Sr3Fe2PbO9 (P-3m1)

This crystal was built from Ba3Fe2PbO9 (P-3m1) by replacing Ba by Sr.

Structure relaxed by r2SCAN in our DFT code. Relaxed separately: the hybrid HSE06 (our DFT code) and PBEsol (our DFT code).

Computing times, on virtual CPUs of a shared AMD EPYC server
Method | k-points | One run
r2SCAN (our DFT code) | 7×7×5 | 87 s on 1 CPU
PBEsol (our DFT code) | 7×7×5 | 58 s on 1 CPU
mBEEF (VASP) | 7×7×5 | not given
r2SCAN+rVV10 (our DFT code) | 7×7×5 | 72 s on 1 CPU
HSE06 (our DFT code) | 7×7×5 | 73 s on 16 CPUs
HSE12s (our DFT code) | 7×7×5 | 1.7 min on 16 CPUs
PBEsol+DMFT (w2dynamics) | 8×8×6 | not given
One run is the wall time to compute the 15-atom cell from scratch, at fixed geometry with those k-points, plus any analysis of its bands, orbitals and charges, which differs between methods. DMFT's k-points and times are for primitive cells, which can have fewer atoms, and one run covers its bands and all the iterations of its loop.

A machine-learned potential finds that this structure, once disturbed, distorts and gains at least 12 meV per atom. Relaxed with PBEsol (VASP) in place of PBEsol (our DFT code), this cell has proportions that differ by 2%, so its geometry is uncertain. r2SCAN tends to overstate a metal's moments. HSE06 tends to make a metal's bands too wide and its moments too large, so a GGA is often nearer to measurement. The density of states is a broadened average over interpolated bands, and can be 20% or more from the value at the Fermi level itself. Bulk Sr3Fe2PbO9 was computed with parallel spins. At its relaxed geometry under PBEsol, one antiparallel start ends within 15 meV per magnetic atom, so the true order is left open. That test may not hold for r2SCAN, which finds much larger moments.

The crystal is trigonal (P-3m1). Its primitive cell in extended XYZ format, in Å:
15
Lattice="5.5846 0 0 -2.7923 4.8364 0 0 0 6.9156" pbc="T T T"
O 2.792 0 0
O -1.396 2.418 0
O 1.396 2.418 0
O -1.334 3.995 4.731
O 4.127 0.842 2.185
O 0 1.684 4.731
O 2.792 3.153 2.185
O 1.334 3.995 4.731
O 1.458 0.842 2.185
Fe 0 3.224 5.827
Fe 2.792 1.612 1.089
Sr 0 0 0
Sr 0 3.224 2.19
Sr 2.792 1.612 4.726
Pb 0 0 3.458

Property | Method and value
Formation energy (eV/atom) | r2SCAN gives −2.100, HSE06 gives −1.873
Spin moment per atom (μB) | r2SCAN gives 0.53, HSE06 gives 0.53, PBEsol gives 0.40
Volume per atom (Å³) | r2SCAN gives 12.45, HSE06 gives 12.45
Density of states within 0.4 eV of E_F (states/eV per atom) | r2SCAN gives 0.09, HSE06 gives 0.07, PBEsol gives 0.28

It has no band gap in r2SCAN, and the states at the Fermi level are mainly O p and Fe d. It has none in HSE06 or HSE12s either. Dynamical mean-field theory (PBEsol+DMFT in w2dynamics; U = 7.2 eV and J = 0.82 eV on Fe d; a static U of 8 eV on O p) describes the paramagnet at 600 K. Such results depend on U and J, and some true Mott insulators stay metals. The paramagnet is a bad metal, in which d electrons of Fe scatter too strongly to form quasiparticles, so it has no mass enhancement. It has unscreened d moments of up to 3.8 μB.

At 0 K, r2SCAN finds it unstable, with imaginary vibration at the zone centre (down to 61i cm⁻¹).